Relaxed structures: BiAlO3

Shear strain was applied to BiAlO3 between [0001] and [1-100]. The strain is the decrease of the right angle between them, in hundredths of a radian. Indices refer to the conventional cell of the ordered crystal (R3c). Only the atoms relaxed in the strained cells.

BiAlO3 (R3c), +1.8% shear strain between [0001] and [1-100], relaxed in PBE (VASP):
{"group": "Cc", "cell": {"a": 9.391, "b": 5.422, "c": 5.425, "beta": 124.2}, "sites": [["Al", "4a", 0.4722, 0.2496, 0.1645], ["Bi", "4a", 0.248, 0.2515, 0.4865], ["O", "4a", 0.2141, 0.2941, 0.8805], ["O", "4a", 0.4348, 0.0152, 0.381], ["O", "4a", 0.4774, 0.4689, 0.877]]}

BiAlO3 (R3c), +3.6% shear strain between [0001] and [1-100], relaxed in PBE (VASP):
{"group": "Cc", "cell": {"a": 9.392, "b": 5.422, "c": 5.379, "beta": 123.5}, "sites": [["Al", "4a", 0.4732, 0.2491, 0.1649], ["Bi", "4a", 0.2503, 0.2531, 0.4864], ["O", "4a", 0.2131, 0.2933, 0.8813], ["O", "4a", 0.4348, 0.0155, 0.3822], ["O", "4a", 0.4751, 0.4686, 0.8747]]}

BiAlO3 (R3c), +5.4% shear strain between [0001] and [1-100], relaxed in PBE (VASP):
{"group": "Cc", "cell": {"a": 9.394, "b": 5.422, "c": 5.333, "beta": 122.8}, "sites": [["Al", "4a", 0.4744, 0.2484, 0.1655], ["Bi", "4a", 0.2528, 0.2548, 0.4862], ["O", "4a", 0.2119, 0.292, 0.8821], ["O", "4a", 0.4351, 0.0156, 0.3834], ["O", "4a", 0.4723, 0.4686, 0.8723]]}
